Relaxed structures: GeRuSe4

Hydrostatic pressure was applied to GeRuSe4. The atoms and the lattice relaxed at each pressure.

GeRuSe4 (Cmmm), at 0.5 GPa, relaxed in PBE (VASP):
{"group": "Cmmm", "cell": {"a": 8.266, "b": 8.272, "c": 3.936}, "sites": [["Ge", "2a", 0, 0, 0], ["Ru", "2c", 0, 0.5, 0.5], ["Se", "4h", 0.1973, 0, 0.5], ["Se", "4i", 0, 0.3175, 0]]}

GeRuSe4 (Cmmm), at 1 GPa, relaxed in PBE (VASP):
{"group": "Cmmm", "cell": {"a": 8.241, "b": 8.243, "c": 3.933}, "sites": [["Ge", "2a", 0, 0, 0], ["Ru", "2c", 0, 0.5, 0.5], ["Se", "4g", 0.1829, 0.5, 0], ["Se", "4j", 0, 0.1972, 0.5]]}

GeRuSe4 (Cmmm), at 2 GPa, relaxed in PBE (VASP):
{"group": "Cmmm", "cell": {"a": 8.183, "b": 8.198, "c": 3.926}, "sites": [["Ge", "2a", 0, 0, 0], ["Ru", "2c", 0, 0.5, 0.5], ["Se", "4g", 0.1836, 0.5, 0], ["Se", "4j", 0, 0.1969, 0.5]]}
